Crystal record: MgIn3 (P4/mmm)

The starting structure is that of In (I4/mmm), with 1/4 of the In replaced by Mg in one ordered arrangement.

Structure relaxed by PBE in our DFT code. Relaxed separately: the machine-learned potential SevenNet-l3i5 and PBE+D3(BJ) (Quantum ESPRESSO).

Computing times, on virtual CPUs of a shared Intel Xeon (Granite Rapids) server
Method | k-points | One run
PBE (our DFT code) | 11×11×4 | 26 s on 1 CPU
PBE+D3(BJ) (Quantum ESPRESSO) | 11×11×4 | not given
MS2 (GPAW) | 11×11×4 | not given
SevenNet-l3i5 | n/a | under 1 s on 1 CPU
One run is the wall time to compute the 4-atom cell from scratch, at fixed geometry with those k-points, plus any analysis of its bands, orbitals and charges, which differs between methods.

The density of states is a broadened average over interpolated bands, and can be 20% or more from the value at the Fermi level itself. The Fermi velocity is from interpolated bands, which at times puts it 10 to 20% too low.

The crystal is tetragonal (P4/mmm). Its primitive cell in POSCAR format:
MgIn3
1.0
2.3735 -2.3735 0
2.3735 2.3735 0
0 0 9.1071
Mg In
1 3
Direct
0 0 0.5
0 0 0
0.5 0.5 0.7338
0.5 0.5 0.2662

Property | PBE | SevenNet-l3i5 | PBE+D3(BJ)
Formation energy (eV/atom) | −0.038 | −0.039 | −0.045
Volume per atom (Å³) | 25.65 | 25.58 | 24.23
Bulk modulus (GPa) | 36 | n/a | n/a
Density of states at E_F (states/eV per atom) | 0.47 | n/a | 0.44
Shear modulus (GPa) | 10 | n/a | n/a
Debye temperature from elasticity (K) | 149 | n/a | n/a
Highest phonon at Γ (cm⁻¹) | 175 | 149 | n/a
Mean Fermi velocity (10⁵ m/s) | 9.1 | n/a | 9.4

It has no band gap in PBE, and the states at the Fermi level are mainly In p and In s. With 15×15×6 k-points in place of 11×11×4, PBE gives a mean Fermi velocity of 10.0 × 10⁵ m/s.

At 0 K, PBE finds no imaginary vibration at the zone centre, though SevenNet-l3i5 finds almost no stiffness against one strain. In PBE another structure, of space group I4/mmm, lies 3 meV/atom lower.